Relaxed structures: Al6PAs3Sb2

One point defect at a time was put into Al6PAs3Sb2: Al vacancy (site 6 of 6); As vacancy (site 1 of 3). The perfect cell has 48 atoms. Its lattice was held, and the atoms relaxed.

Al6PAs3Sb2 (P3m1), relaxed in SOGGA (VASP):
{"group": "P3m1", "cell": {"a": 4.081, "c": 20.199}, "sites": [["Al", "1a", 0, 0, 0.1762], ["Al", "1a", 0, 0, 0.4975], ["Al", "1a", 0, 0, 0.8421], ["Al", "1c", "2/3", "1/3", 0.3365], ["Al", "1c", "2/3", "1/3", 0.6581], ["Al", "1c", "2/3", "1/3", 0.9923], ["As", "1a", 0, 0, 0.298], ["As", "1a", 0, 0, 0.6197], ["As", "1c", "2/3", "1/3", 0.4587], ["P", "1a", 0, 0, 0.9596], ["Sb", "1c", "2/3", "1/3", 0.1239], ["Sb", "1c", "2/3", "1/3", 0.7894]]}

A neutral Al vacancy (site 6 of 6) in Al6PAs3Sb2 (P3m1), 48-atom cell, spin-polarized, relaxed in r2SCAN (our DFT code):
{"group": "P3m1", "cell": {"a": 8.189, "c": 20.282}, "sites": [["Al", "1a", 0, 0, 0.1772], ["Al", "1a", 0, 0, 0.4979], ["Al", "1b", "1/3", "2/3", 0.3377], ["Al", "1b", "1/3", "2/3", 0.658], ["Al", "1b", "1/3", "2/3", 0.989], ["Al", "3d", 0.322, 0.161, 0.9895], ["Al", "3d", 0.3325, 0.1663, 0.6598], ["Al", "3d", 0.3334, 0.1667, 0.3375], ["Al", "3d", 0.5001, 0.0001, 0.4986], ["Al", "3d", 0.5002, 0.0003, 0.1773], ["Al", "3d", 0.5016, 0.0032, 0.8409], ["As", "1a", 0, 0, 0.2984], ["As", "1a", 0, 0, 0.619], ["As", "1b", "1/3", "2/3", 0.4593], ["As", "3d", 0.0003, 0.5001, 0.2985], ["As", "3d", 0.3337, 0.1668, 0.459], ["As", "3d", 0.5003, 0.0005, 0.6203], ["P", "1a", 0, 0, 0.9546], ["P", "3d", 0.5008, 0.0016, 0.9584], ["Sb", "1b", "1/3", "2/3", 0.1226], ["Sb", "1b", "1/3", "2/3", 0.7893], ["Sb", "3d", 0.3002, 0.1501, 0.7915], ["Sb", "3d", 0.3336, 0.1668, 0.123]]}

A neutral Al vacancy (site 6 of 6) in Al6PAs3Sb2 (P3m1), 48-atom cell, spin-polarized, relaxed in PBEsol (our DFT code):
{"group": "P3m1", "cell": {"a": 8.175, "c": 20.228}, "sites": [["Al", "1a", 0, 0, 0.1773], ["Al", "1a", 0, 0, 0.498], ["Al", "1b", "1/3", "2/3", 0.3386], ["Al", "1b", "1/3", "2/3", 0.6587], ["Al", "1b", "1/3", "2/3", 0.9856], ["Al", "3d", 0.0002, 0.5001, 0.1771], ["Al", "3d", 0.3216, 0.1608, 0.9876], ["Al", "3d", 0.3304, 0.1652, 0.6622], ["Al", "3d", 0.3337, 0.1668, 0.3378], ["Al", "3d", 0.5003, 0.0006, 0.5], ["Al", "3d", 0.5066, 0.0132, 0.8387], ["As", "1a", 0, 0, 0.2987], ["As", "1a", 0, 0, 0.619], ["As", "1b", "1/3", "2/3", 0.4606], ["As", "3d", 0.0007, 0.5004, 0.2985], ["As", "3d", 0.3342, 0.1671, 0.4596], ["As", "3d", 0.501, 0.002, 0.6221], ["P", "1a", 0, 0, 0.9513], ["P", "3d", 0.5015, 0.0029, 0.9571], ["Sb", "1b", "1/3", "2/3", 0.12], ["Sb", "1b", "1/3", "2/3", 0.7903], ["Sb", "3d", 0.278, 0.139, 0.7938], ["Sb", "3d", 0.3333, 0.1667, 0.1217]]}

A neutral Al vacancy (site 6 of 6) in Al6PAs3Sb2 (P3m1), 48-atom cell, spin-polarized, relaxed in SOGGA (VASP):
{"group": "P3m1", "cell": {"a": 8.163, "c": 20.199}, "sites": [["Al", "1a", 0, 0, 0.1776], ["Al", "1a", 0, 0, 0.498], ["Al", "1b", "1/3", "2/3", 0.3389], ["Al", "1b", "1/3", "2/3", 0.659], ["Al", "1b", "1/3", "2/3", 0.9841], ["Al", "3d", 0.0006, 0.5003, 0.1771], ["Al", "3d", 0.3212, 0.1606, 0.9866], ["Al", "3d", 0.33, 0.165, 0.6627], ["Al", "3d", 0.3339, 0.1669, 0.3379], ["Al", "3d", 0.5004, 0.0007, 0.5005], ["Al", "3d", 0.5074, 0.0149, 0.8385], ["As", "1a", 0, 0, 0.299], ["As", "1a", 0, 0, 0.6192], ["As", "1b", "1/3", "2/3", 0.461], ["As", "3d", 0.0009, 0.5004, 0.2986], ["As", "3d", 0.3344, 0.1672, 0.4598], ["As", "3d", 0.5011, 0.0023, 0.6227], ["P", "1a", 0, 0, 0.9497], ["P", "3d", 0.5017, 0.0034, 0.9569], ["Sb", "1b", "1/3", "2/3", 0.1189], ["Sb", "1b", "1/3", "2/3", 0.7907], ["Sb", "3d", 0.2738, 0.1369, 0.7945], ["Sb", "3d", 0.3331, 0.1666, 0.121]]}

A neutral As vacancy (site 1 of 3) in Al6PAs3Sb2 (P3m1), 48-atom cell, relaxed in r2SCAN (our DFT code):
{"group": "P3m1", "cell": {"a": 8.189, "c": 20.282}, "sites": [["Al", "1a", 0, 0, 0.2339], ["Al", "1a", 0, 0, 0.4939], ["Al", "1a", 0, 0, 0.8421], ["Al", "1b", "1/3", "2/3", 0.3338], ["Al", "1b", "1/3", "2/3", 0.6549], ["Al", "1b", "1/3", "2/3", 0.994], ["Al", "3d", 0.3228, 0.1614, 0.326], ["Al", "3d", 0.3279, 0.164, 0.9992], ["Al", "3d", 0.3344, 0.1672, 0.6553], ["Al", "3d", 0.5007, 0.0013, 0.8443], ["Al", "3d", 0.501, 0.002, 0.4914], ["Al", "3d", 0.5018, 0.0036, 0.175], ["As", "1a", 0, 0, 0.617], ["As", "1b", "1/3", "2/3", 0.4556], ["As", "3d", 0.0024, 0.5012, 0.2953], ["As", "3d", 0.3293, 0.1647, 0.4509], ["As", "3d", 0.5003, 0.0005, 0.6154], ["P", "1a", 0, 0, 0.9595], ["P", "3d", 0.5012, 0.0024, 0.9624], ["Sb", "1b", "1/3", "2/3", 0.1239], ["Sb", "1b", "1/3", "2/3", 0.7895], ["Sb", "3d", 0.3023, 0.1511, 0.1336], ["Sb", "3d", 0.3344, 0.1672, 0.7885]]}

A neutral As vacancy (site 1 of 3) in Al6PAs3Sb2 (P3m1), 48-atom cell, relaxed in PBEsol (our DFT code):
{"group": "P3m1", "cell": {"a": 8.175, "c": 20.228}, "sites": [["Al", "1a", 0, 0, 0.2352], ["Al", "1a", 0, 0, 0.4942], ["Al", "1a", 0, 0, 0.8421], ["Al", "1b", "1/3", "2/3", 0.3333], ["Al", "1b", "1/3", "2/3", 0.6548], ["Al", "1b", "1/3", "2/3", 0.994], ["Al", "3d", 0.3189, 0.1595, 0.3251], ["Al", "3d", 0.3275, 0.1637, 0.9995], ["Al", "3d", 0.3349, 0.1674, 0.6552], ["Al", "3d", 0.5007, 0.0014, 0.8449], ["Al", "3d", 0.5012, 0.0024, 0.4907], ["Al", "3d", 0.5025, 0.0049, 0.1747], ["As", "1a", 0, 0, 0.6174], ["As", "1b", "1/3", "2/3", 0.4555], ["As", "3d", 0.0015, 0.5008, 0.2954], ["As", "3d", 0.3286, 0.1643, 0.4503], ["As", "3d", 0.5002, 0.0005, 0.6151], ["P", "1a", 0, 0, 0.9596], ["P", "3d", 0.5014, 0.0028, 0.9633], ["Sb", "1b", "1/3", "2/3", 0.124], ["Sb", "1b", "1/3", "2/3", 0.7897], ["Sb", "3d", 0.2976, 0.1488, 0.1341], ["Sb", "3d", 0.3349, 0.1675, 0.7885]]}

A neutral As vacancy (site 1 of 3) in Al6PAs3Sb2 (P3m1), 48-atom cell, relaxed in SOGGA (VASP):
{"group": "P3m1", "cell": {"a": 8.163, "c": 20.199}, "sites": [["Al", "1a", 0, 0, 0.2356], ["Al", "1a", 0, 0, 0.4943], ["Al", "1a", 0, 0, 0.8423], ["Al", "1b", "1/3", "2/3", 0.3328], ["Al", "1b", "1/3", "2/3", 0.6543], ["Al", "1b", "1/3", "2/3", 0.9938], ["Al", "3d", 0.316, 0.158, 0.3248], ["Al", "3d", 0.3272, 0.1636, 0.9996], ["Al", "3d", 0.3352, 0.1676, 0.6549], ["Al", "3d", 0.5007, 0.0014, 0.8456], ["Al", "3d", 0.5013, 0.0026, 0.4901], ["Al", "3d", 0.5027, 0.0054, 0.1751], ["As", "1a", 0, 0, 0.6176], ["As", "1b", "1/3", "2/3", 0.4552], ["As", "3d", 0.0006, 0.5003, 0.2958], ["As", "3d", 0.3281, 0.1641, 0.45], ["As", "3d", 0.5002, 0.0005, 0.6146], ["P", "1a", 0, 0, 0.9597], ["P", "3d", 0.5015, 0.0031, 0.9638], ["Sb", "1b", "1/3", "2/3", 0.124], ["Sb", "1b", "1/3", "2/3", 0.7896], ["Sb", "3d", 0.2956, 0.1478, 0.1343], ["Sb", "3d", 0.3353, 0.1677, 0.7883]]}
